Crystal record: Cd5Be3Te8 (Cm)

Cd5Be3Te8 was modelled from Cd5Hg3Te8 (Cm; itself made from CdTe by substitution) by replacing Hg by Be.

How was it computed?
We optimised the atoms and lattice with plane-wave PBE in VASP, keeping the symmetry. For comparison we relaxed it with the machine-learned potential PET-OMAD-S.

Computing times, on virtual CPUs of a shared server
Method | k-points | One run
PBE (VASP) | 5×3×5 | 4.9 min on 2 CPUs
PET-OMAD-S | n/a | under 1 s on 1 CPU
One run is the wall time to compute the 16-atom cell from scratch, at fixed geometry with those k-points, plus any analysis of its bands, orbitals and charges, which differs between methods.

Spin-orbit coupling is left out of the properties listed below, though the crystal holds Te.

Where are the atoms?
Monoclinic, Cm (No. 8), with a = 29.024 Å, b = 4.386 Å, c = 7.730 Å, β = 95.9°
Cd 2a (0.0055, 0, 0.001), 2a (0.4973, 0, 0.491), 2a (0.1297, 0, 0.378), 2a (0.7527, 0, 0.241), 2a (0.8655, 0, 0.627)
Te 2a (0.5956, 0, 0.560), 2a (0.1042, 0, 0.008), 2a (0.7151, 0, 0.882), 2a (0.3328, 0, 0.816), 2a (0.9632, 0, 0.659), 2a (0.2273, 0, 0.445), 2a (0.8508, 0, 0.253), 2a (0.4602, 0, 0.141)
Be 2a (0.3740, 0, 0.117), 2a (0.6290, 0, 0.867), 2a (0.2471, 0, 0.764)

Be has 4 Te at 2.47 to 2.58 Å; Cd has 4 Te at 2.78 to 2.88 Å.

What does the calculation predict?
Property | PBE | PET-OMAD-S
Band gap (eV) | 1.11 | n/a
Formation energy (eV/atom) | −0.361 | −0.321
Volume per atom (Å³) | 30.58 | 29.14
Bulk modulus (GPa) | n/a | 45
Harmonic-mean electron mass (m_e) | 0.112 | n/a
Harmonic-mean hole mass (m_e) | 0.25 | n/a

In PBE the gap is direct; the valence edge is mainly Te p; the conduction edge is mainly Te s and Cd s.

What is known of its stability?
At 0 K, PET-OMAD-S finds no imaginary vibration in a supercell of 32 atoms.